Relaxed structures: Pb5SeTe4

Films of Pb5SeTe4 with (110) faces were cut to different thicknesses. Each has the bulk's composition, and bare surfaces. Indices refer to the conventional cell of the ordered crystal (I4/mmm). On the cubic axes of the simpler crystal in which Se and Te aren't told apart, (110) is of the type {100}. The in-plane lattice was held at the bulk's, and all atoms relaxed.

Pb5SeTe4 (I4/mmm), relaxed in PBEsol:
{"group": "I4/mmm", "cell": {"a": 4.515, "c": 31.858}, "sites": [["Pb", "2a", 0, 0, 0], ["Pb", "4e", 0, 0, 0.2011], ["Pb", "4e", 0, 0, 0.4043], ["Se", "2b", 0, 0, 0.5], ["Te", "4e", 0, 0, 0.1], ["Te", "4e", 0, 0, 0.3019]]}

The (110) surface of Pb5SeTe4 (I4/mmm), 6.4 Å film, relaxed in PBEsol:
20
Lattice="6.3845 0 0 -3.1923 15.9297 0 0 0 16.1928" pbc="T T F"
Te 3.192 3.184 6.438
Te 0 6.324 6.446
Te 3.192 9.605 6.446
Te 0 12.746 6.438
Se 0 0 6.662
Pb 3.192 0 6.744
Pb 0 3.078 6.743
Pb 3.192 6.383 6.739
Pb 0 9.547 6.739
Pb 3.192 12.852 6.743
Pb 0 0 9.448
Pb 3.192 3.078 9.449
Pb 0 12.852 9.449
Se 3.192 0 9.531
Pb 0 6.383 9.454
Pb 3.192 9.547 9.454
Te 3.192 6.324 9.747
Te 0 9.605 9.747
Te 0 3.184 9.755
Te 3.192 12.746 9.755

The (110) surface of Pb5SeTe4 (I4/mmm), 9.6 Å film, relaxed in PBEsol:
30
Lattice="6.3845 0 0 -3.1923 15.9297 0 0 0 19.3855" pbc="T T F"
Te 3.192 3.165 6.486
Te 0 6.319 6.496
Te 3.192 9.611 6.496
Te 0 12.764 6.486
Pb 0 3.029 6.597
Pb 3.192 6.398 6.594
Pb 0 9.532 6.594
Pb 3.192 12.901 6.597
Se 0 0 6.696
Pb 3.192 0 6.787
Pb 0 0 9.693
Se 3.192 0 9.693
Pb 3.192 3.106 9.693
Te 0 3.189 9.693
Te 3.192 6.326 9.693
Pb 0 6.385 9.693
Pb 3.192 9.545 9.693
Te 0 9.604 9.693
Te 3.192 12.741 9.693
Pb 0 12.823 9.693
Pb 3.192 0 12.599
Se 0 0 12.69
Pb 0 3.029 12.788
Pb 3.192 6.398 12.792
Pb 0 9.532 12.792
Pb 3.192 12.901 12.788
Te 3.192 3.165 12.899
Te 0 6.319 12.889
Te 3.192 9.611 12.889
Te 0 12.764 12.899

The (110) surface of Pb5SeTe4 (I4/mmm), 12.8 Å film, relaxed in PBEsol:
40
Lattice="6.3845 0 0 -3.1923 15.9297 0 0 0 22.5783" pbc="T T F"
Te 3.192 3.168 6.406
Te 0 6.322 6.412
Te 3.192 9.607 6.412
Te 0 12.762 6.406
Pb 3.192 6.378 6.637
Pb 0 9.552 6.637
Se 0 0 6.745
Pb 0 3.062 6.655
Pb 3.192 12.868 6.655
Pb 3.192 0 6.828
Pb 3.192 3.083 9.51
Pb 0 6.393 9.498
Pb 3.192 9.537 9.498
Pb 0 12.847 9.51
Pb 0 0 9.606
Se 3.192 0 9.671
Te 0 3.194 9.705
Te 3.192 6.32 9.692
Te 0 9.61 9.692
Te 3.192 12.735 9.705
Se 0 0 12.908
Te 3.192 3.194 12.873
Te 0 6.32 12.886
Te 3.192 9.61 12.886
Te 0 12.735 12.873
Pb 3.192 0 12.972
Pb 0 3.083 13.068
Pb 3.192 6.393 13.081
Pb 0 9.537 13.081
Pb 3.192 12.847 13.068
Pb 0 0 15.751
Se 3.192 0 15.833
Pb 3.192 3.062 15.923
Pb 0 6.378 15.941
Pb 3.192 9.552 15.941
Pb 0 12.868 15.923
Te 0 3.168 16.172
Te 3.192 6.322 16.167
Te 0 9.607 16.167
Te 3.192 12.762 16.172
